Mg3Zn2Cd3Se8 (Pm)

This crystal was built from Mg3Zn5S8 (Pm; itself made from ZnS by substitution) by replacing 60% of the Zn by Cd in an ordered pattern, then replacing S by Se.

How was it computed?
r2SCAN: meta-GGA DFT (VASP), gave the structure
HSE06@PBE: hybrid DFT (GPAW), at the r2SCAN geometry
LDA: plane-wave DFT (GPAW), relaxed for itself

Computing times, on virtual CPUs of a shared server
Method | k-points | One run
r2SCAN (VASP) | 4×7×2 | not given
r2SCAN (GPAW) | 4×7×2 | 7 min on 8 CPUs
LDA (GPAW) | 4×7×2 | 4.5 min on 8 CPUs
rSCAN (VASP) | 4×7×2 | not given
HSE06@PBE (GPAW) | 2×4×1 | 2.7 min on 4 CPUs
One run is the wall time to compute the 16-atom cell from scratch, at fixed geometry with those k-points, plus any analysis of its bands, orbitals and charges, which differs between methods.

Where are the atoms?
The crystal is monoclinic (Pm). Its primitive cell in POSCAR format:
Mg3Zn2Cd3Se8
1.0
0.0029 0 -7.2997
0 4.1993 0
13.7045 0 -0.0041
Mg Se Cd Zn
3 8 3 2
Direct
0.9998 0 0.4988
0.9999 0 0.9973
0.5009 0.5 0.9995
0.168 0.5 0.943
0.3255 0 0.429
0.9824 0 0.6862
0.0165 0 0.1839
0.6673 0 0.9354
0.8403 0.5 0.44
0.516 0.5 0.6959
0.485 0.5 0.1888
0.1664 0.5 0.7509
0.8321 0.5 0.248
0.4991 0.5 0.5013
0.3328 0 0.2478
0.6679 0 0.7542

Mg has 4 Se at 2.53 to 2.60 Å; Zn has 4 Se at 2.47 to 2.51 Å; Cd has 4 Se at 2.63 to 2.67 Å.

What does the calculation predict?
Property | r2SCAN | HSE06@PBE | LDA
Band gap (eV) | 1.79 | 2.12 | 1.16
Formation energy (eV/atom) | −1.032 | n/a | −0.823
Volume per atom (Å³) | 26.26 | n/a | 24.88
Harmonic-mean electron mass (m_e) | 0.147 | n/a | 0.108
Harmonic-mean hole mass (m_e) | 0.42 | n/a | 0.30

In r2SCAN the gap is direct; the valence edge is mainly Se p; the conduction edge is mainly Se s, Zn s and Cd s.

What is known of its stability?
At 0 K, the machine-learned potential PET-OMat-S finds no imaginary vibration in a supercell of 32 atoms.